Cubic Hf6ZrInN8 from first principles

This crystal was derived from HfN (Fm-3m) by replacing 25% of the Hf by Zr in an ordered pattern, then replacing 50% of the Zr by In in an ordered pattern.

Method
PBEsol: plane-wave DFT (VASP), gave the structure
PET-OMAD-S: machine-learned potential, relaxed for itself

Computing times, on virtual CPUs of a shared server
Method | k-points | One run
PBEsol (VASP) | 6×6×6 | 4.6 min on 1 CPU
TPSS (VASP) | 6×6×6 | 8.3 min on 2 CPUs
PET-OMAD-S | n/a | under 1 s on 1 CPU
One run is the wall time to compute the 16-atom cell from scratch, at fixed geometry with those k-points, plus any analysis of its bands, orbitals and charges, which differs between methods.

The density of states is a broadened average over interpolated bands, and can be 20% or more from the value at the Fermi level itself.

Structure
{"space_group": "Fm-3m (No. 225)", "abc_angstrom": [9.039, 9.039, 9.039], "angles": [90, 90, 90], "sites": [["N", "8c", 0.25, 0.25, 0.25], ["N", "24e", 0, 0, 0.2485], ["In", "4a", 0, 0, 0], ["Zr", "4b", 0, 0, 0.5], ["Hf", "24d", 0, 0.25, 0.25]]}

Stability
At 0 K, PET-OMAD-S finds no imaginary vibration at the zone centre. Its PBEsol energy of mixing from Hf3ZrN4 and Hf3InN4 in the Pm-3m structure is +26 meV/atom.

Properties
Property | PBEsol | PET-OMAD-S
Formation energy (eV/atom) | −1.621 | −1.604
Volume per atom (Å³) | 11.54 | 11.59
Bulk modulus (GPa) | n/a | 257
Density of states within 0.4 eV of E_F (states/eV per atom) | 0.30 | n/a

It has no band gap in PBEsol, and the states at the Fermi level are mainly Hf d.